Relaxed structures: Ti2Rh

In Ti2Rh, one Ti atom in 18 was replaced by Fe, Cu or Au. All runs used one cell of 27 atoms, in which the atoms and the lattice relaxed.

Fe substituting for Ti in Ti2Rh (I4/mmm), 1 in 18, spin-polarized, relaxed in r2SCAN:
{"group": "I4mm", "cell": {"a": 9.119, "c": 9.795}, "sites": [["Fe", "2a", 0, 0, 0.3365], ["Rh", "2a", 0, 0, 0.6708], ["Rh", "8c", 0.1667, 0.1667, 0.1654], ["Rh", "8d", 0, 0.3324, 0.6658], ["Ti", "2a", 0, 0, 0.0096], ["Ti", "8c", 0.1665, 0.1665, 0.5051], ["Ti", "8c", 0.1669, 0.1669, 0.8296], ["Ti", "8d", 0, 0.3317, 0.3261], ["Ti", "8d", 0, 0.334, 0.0037]]}

Fe substituting for Ti in Ti2Rh (I4/mmm), 1 in 18, spin-polarized, relaxed in PBEsol:
{"group": "I4mm", "cell": {"a": 9.069, "c": 9.644}, "sites": [["Fe", "2a", 0, 0, 0.3484], ["Rh", "2a", 0, 0, 0.6696], ["Rh", "8c", 0.1662, 0.1662, 0.1661], ["Rh", "8d", 0, 0.3321, 0.6652], ["Ti", "2a", 0, 0, 0.0094], ["Ti", "8c", 0.1661, 0.1661, 0.5032], ["Ti", "8c", 0.1669, 0.1669, 0.8297], ["Ti", "8d", 0, 0.3318, 0.3259], ["Ti", "8d", 0, 0.3338, 0.003]]}

Fe substituting for Ti in Ti2Rh (I4/mmm), 1 in 18, spin-polarized, relaxed in HSE06 (doubtful):
{"group": "I4mm", "cell": {"a": 9.053, "c": 9.871}, "sites": [["Fe", "2a", 0, 0, 0.3311], ["Rh", "2a", 0, 0, 0.6712], ["Rh", "8c", 0.1675, 0.1675, 0.1648], ["Rh", "8d", 0, 0.3329, 0.6665], ["Ti", "2a", 0, 0, 0.0089], ["Ti", "8c", 0.1658, 0.1658, 0.5054], ["Ti", "8c", 0.1669, 0.1669, 0.8295], ["Ti", "8d", 0, 0.3314, 0.3269], ["Ti", "8d", 0, 0.3338, 0.0043]]}

Cu substituting for Ti in Ti2Rh (I4/mmm), 1 in 18, relaxed in r2SCAN:
{"group": "I4mm", "cell": {"a": 9.111, "c": 9.813}, "sites": [["Cu", "2a", 0, 0, 0.3331], ["Rh", "2a", 0, 0, 0.6752], ["Rh", "8c", 0.1685, 0.1685, 0.1627], ["Rh", "8d", 0, 0.3324, 0.666], ["Ti", "2a", 0, 0, 0.0137], ["Ti", "8c", 0.1658, 0.1658, 0.5063], ["Ti", "8c", 0.1672, 0.1672, 0.8305], ["Ti", "8d", 0, 0.33, 0.3252], ["Ti", "8d", 0, 0.3345, 0.0037]]}

Cu substituting for Ti in Ti2Rh (I4/mmm), 1 in 18, relaxed in PBEsol:
{"group": "I4mm", "cell": {"a": 9.059, "c": 9.695}, "sites": [["Cu", "2a", 0, 0, 0.3288], ["Rh", "2a", 0, 0, 0.6769], ["Rh", "8c", 0.169, 0.169, 0.1624], ["Rh", "8d", 0, 0.3322, 0.6665], ["Ti", "2a", 0, 0, 0.0136], ["Ti", "8c", 0.1646, 0.1646, 0.5054], ["Ti", "8c", 0.1675, 0.1675, 0.8315], ["Ti", "8d", 0, 0.3298, 0.3258], ["Ti", "8d", 0, 0.3348, 0.0035]]}

Cu substituting for Ti in Ti2Rh (I4/mmm), 1 in 18, relaxed in HSE06:
{"group": "I4mm", "cell": {"a": 9.05, "c": 9.886}, "sites": [["Cu", "2a", 0, 0, 0.3442], ["Rh", "2a", 0, 0, 0.6698], ["Rh", "8c", 0.1679, 0.1679, 0.163], ["Rh", "8d", 0, 0.3325, 0.6647], ["Ti", "2a", 0, 0, 0.0118], ["Ti", "8c", 0.1664, 0.1664, 0.8296], ["Ti", "8c", 0.1711, 0.1711, 0.509], ["Ti", "8d", 0, 0.3314, 0.3254], ["Ti", "8d", 0, 0.3337, 0.0019]]}

Au substituting for Ti in Ti2Rh (I4/mmm), 1 in 18, relaxed in r2SCAN:
{"group": "I4mm", "cell": {"a": 9.144, "c": 9.89}, "sites": [["Au", "2a", 0, 0, 0.3526], ["Rh", "2a", 0, 0, 0.6739], ["Rh", "8c", 0.169, 0.169, 0.1589], ["Rh", "8d", 0, 0.3327, 0.6655], ["Ti", "2a", 0, 0, 0.0109], ["Ti", "8c", 0.1667, 0.1667, 0.8297], ["Ti", "8c", 0.1724, 0.1724, 0.5113], ["Ti", "8d", 0, 0.3313, 0.3242], ["Ti", "8d", 0, 0.3345, 0.0012]]}

Au substituting for Ti in Ti2Rh (I4/mmm), 1 in 18, relaxed in PBEsol:
{"group": "I4mm", "cell": {"a": 9.092, "c": 9.773}, "sites": [["Au", "2a", 0, 0, 0.3437], ["Rh", "2a", 0, 0, 0.6781], ["Rh", "8c", 0.1703, 0.1703, 0.1579], ["Rh", "8d", 0, 0.3326, 0.6663], ["Ti", "2a", 0, 0, 0.0117], ["Ti", "8c", 0.1672, 0.1672, 0.8314], ["Ti", "8c", 0.1695, 0.1695, 0.5101], ["Ti", "8d", 0, 0.3306, 0.3245], ["Ti", "8d", 0, 0.3351, 0.0014]]}

Au substituting for Ti in Ti2Rh (I4/mmm), 1 in 18, relaxed in HSE06:
{"group": "I4mm", "cell": {"a": 9.066, "c": 9.977}, "sites": [["Au", "2a", 0, 0, 0.3578], ["Rh", "2a", 0, 0, 0.6674], ["Rh", "8c", 0.1682, 0.1682, 0.1603], ["Rh", "8d", 0, 0.333, 0.6648], ["Ti", "2a", 0, 0, 0.009], ["Ti", "8c", 0.1662, 0.1662, 0.8286], ["Ti", "8c", 0.1752, 0.1752, 0.5124], ["Ti", "8d", 0, 0.3325, 0.325], ["Ti", "8d", 0, 0.3338, 0.0003]]}
